Relaxed structures: SrS

The outermost plane of Sr on both faces of a (110) film of SrS was replaced by Ca, Sn or Ba. The film has 8 atoms in its cell. They relaxed, at the in-plane lattice that an earlier step gave it.

A (110) film of SrS, about 8 Å thick, relaxed in PBEsol (VASP):
8
Lattice="4.226 0 0 0 5.9765 0 0 0 19.3391" pbc="T T F"
S 2.113 0 6.544
Sr 2.113 2.988 6.668
Sr 0 0 8.499
S 0 2.988 8.578
S 2.113 0 10.761
Sr 2.113 2.988 10.84
Sr 0 0 12.671
S 0 2.988 12.796

A (110) film of SrS, about 8 Å thick, with Ca for the outermost Sr, relaxed in PBEsol (VASP):
8
Lattice="4.226 0 0 0 5.9765 0 0 0 19.2509" pbc="T T F"
S 2.113 0 6.556
Ca 2.113 2.988 6.782
Sr 0 0 8.449
S 0 2.988 8.479
S 2.113 0 10.772
Sr 2.113 2.988 10.802
Ca 0 0 12.469
S 0 2.988 12.695

A (110) film of SrS, about 8 Å thick, with Sn for the outermost Sr, relaxed in PBEsol (VASP):
8
Lattice="4.226 0 0 0 5.9765 0 0 0 19.2509" pbc="T T F"
Sn 2.113 2.988 6.65
S 2.113 0 6.664
S 0 2.988 8.413
Sr 0 0 8.471
S 2.113 0 10.838
Sr 2.113 2.988 10.78
Sn 0 0 12.601
S 0 2.988 12.587

A (110) film of SrS, about 8 Å thick, with Ba for the outermost Sr, relaxed in PBEsol (VASP):
8
Lattice="4.226 0 0 0 5.9765 0 0 0 19.2509" pbc="T T F"
Ba 2.113 2.988 6.42
S 2.113 0 6.518
Sr 0 0 8.501
S 0 2.988 8.527
S 2.113 0 10.723
Sr 2.113 2.988 10.75
S 0 2.988 12.733
Ba 0 0 12.831
